La2NiZn3 (Pmm2)

The starting structure is a calculated one from the Alexandria database (agm003412911).

VASP relaxed the cell in PBEsol, with PBE PAW potentials (Ni, Zn, La), a 500 eV cutoff, Gaussian smearing of 0.1 eV. A copy was also relaxed with the machine-learned potential MACE-MPA-0 and r2SCAN (VASP).

Computing times, on virtual CPUs of a shared Intel Xeon server
Method | k-points | One run
PBEsol (VASP) | 9×8×5 | not given
rMS-RPBEl (VASP) | 9×8×5 | not given
r2SCAN (VASP) | 9×8×5 | not given
MACE-MPA-0 | n/a | under 1 s on 1 CPU
PBEsol+DMFT (w2dynamics) | 10×8×4 | 6.1 min on 8 CPUs
One run is the wall time to compute the 6-atom cell from scratch, at fixed geometry with those k-points, plus any analysis of its bands, orbitals and charges, which differs between methods. DMFT's k-points and times are for primitive cells, which can have fewer atoms, and one run covers its bands and all the iterations of its loop.

The properties listed below are for a state with no moment on Ni. The density of states is a broadened average over interpolated bands, and can be 20% or more from the value at the Fermi level itself.

data_La2NiZn3
_symmetry_space_group_name_H-M 'Pmm2'
_symmetry_Int_Tables_number 25
_cell_length_a 3.731
_cell_length_b 4.421
_cell_length_c 7.623
_cell_angle_alpha 90
_cell_angle_beta 90
_cell_angle_gamma 90
loop_
_atom_site_label
_atom_site_fract_x
_atom_site_fract_y
_atom_site_fract_z
Ni1 0.5 0 0.305
Zn1 0.5 0 0.637
Zn2 0.5 0.5 0.1423
Zn3 0.5 0.5 0.8051
La1 0 0 0.9981
La2 0 0.5 0.4583

At 0 K, MACE-MPA-0 finds a vibration that is very soft or unstable.

Formation energy (eV/atom): PBEsol gives −0.319, MACE-MPA-0 gives −0.356, r2SCAN gives −0.358
Volume per atom (Å³): PBEsol gives 20.96, MACE-MPA-0 gives 22.33, r2SCAN gives 21.93
Bulk modulus (GPa): MACE-MPA-0 gives 49
Density of states at E_F (states/eV per atom): PBEsol gives 0.82, r2SCAN gives 0.80

It has no band gap in PBEsol. PBEsol in the program GPAW has no result, as it didn't converge within the allowed steps. WC in the program GPAW has no result, as it didn't converge within the allowed steps. Dynamical mean-field theory (PBEsol+DMFT in w2dynamics; U = 8.5 eV and J = 0.93 eV on Ni d; no 4f states) describes the paramagnet at 600 K. Such results depend on U and J. The paramagnet is a Fermi liquid. It has a mass enhancement of 1.1 and no large unscreened d moment.